Relaxed structures: MnCo4Ni3

One point defect at a time was put into MnCo4Ni3: Mn vacancy; Ni-on-Mn antisite; Ni vacancy (next to 8 Co, 2 Mn and 2 Ni). The perfect cell has 32 atoms. Its lattice was held, and the atoms relaxed.

MnCo4Ni3 (P-4m2), spin-polarized, relaxed in PBEsol:
{"group": "P-4m2", "cell": {"a": 3.489, "c": 6.943}, "sites": [["Co", "1a", 0, 0, 0], ["Co", "1c", 0.5, 0.5, 0.5], ["Co", "2g", 0, 0.5, 0.2437], ["Mn", "1d", 0, 0, 0.5], ["Ni", "1b", 0.5, 0.5, 0], ["Ni", "2g", 0, 0.5, 0.7549]]}

A neutral Mn vacancy in MnCo4Ni3 (P-4m2), 32-atom cell, spin-polarized, relaxed in PBEsol:
{"group": "I-4m2", "cell": {"a": 6.979, "c": 13.886}, "sites": [["Co", "2c", 0, 0.5, 0.25], ["Co", "2d", 0, 0.5, 0.75], ["Co", "4e", 0, 0, 0.2502], ["Co", "8g", 0.2411, 0.2411, 0], ["Co", "8i", 0, 0.2446, 0.8739], ["Co", "8i", 0, 0.2496, 0.3729], ["Mn", "2b", 0, 0, 0.5], ["Mn", "4f", 0, 0.5, 0.0005], ["Ni", "8h", 0.2497, 0.2503, 0.75], ["Ni", "8i", 0, 0.2489, 0.127], ["Ni", "8i", 0, 0.2518, 0.6263]]}

A neutral Ni-on-Mn antisite in MnCo4Ni3 (P-4m2), 32-atom cell, spin-polarized, relaxed in PBEsol:
{"group": "I-4m2", "cell": {"a": 6.979, "c": 13.886}, "sites": [["Co", "2a", 0, 0, 0], ["Co", "2b", 0, 0, 0.5], ["Co", "4f", 0, 0.5, 0.0007], ["Co", "8h", 0.2472, 0.2528, 0.75], ["Co", "8i", 0, 0.2514, 0.1223], ["Co", "8i", 0, 0.2527, 0.6231], ["Mn", "2c", 0, 0.5, 0.25], ["Mn", "4e", 0, 0, 0.25], ["Ni", "2d", 0, 0.5, 0.75], ["Ni", "8g", 0.2499, 0.2499, 0.5], ["Ni", "8i", 0, 0.2486, 0.377], ["Ni", "8i", 0, 0.2497, 0.8767]]}

A neutral Ni vacancy (next to 8 Co, 2 Mn and 2 Ni) in MnCo4Ni3 (P-4m2), 32-atom cell, spin-polarized, relaxed in PBEsol:
{"group": "Imm2", "cell": {"a": 6.979, "b": 6.979, "c": 13.886}, "sites": [["Co", "2a", 0, 0, 0.3767], ["Co", "2a", 0, 0, 0.8792], ["Co", "2b", 0, 0.5, 0.3778], ["Co", "2b", 0, 0.5, 0.8799], ["Co", "4c", 0.2469, 0.5, 0.7491], ["Co", "4c", 0.2479, 0.5, 0.2497], ["Co", "4d", 0, 0.245, 0.0027], ["Co", "4d", 0, 0.2499, 0.4997], ["Co", "8e", 0.2486, 0.2462, 0.122], ["Mn", "4d", 0, 0.2436, 0.2473], ["Mn", "4d", 0, 0.2477, 0.7501], ["Ni", "2a", 0, 0, 0.6227], ["Ni", "2b", 0, 0.5, 0.1225], ["Ni", "2b", 0, 0.5, 0.6216], ["Ni", "4c", 0.2481, 0, 0.0005], ["Ni", "4c", 0.2491, 0, 0.5004], ["Ni", "8e", 0.2498, 0.2499, 0.8776]]}
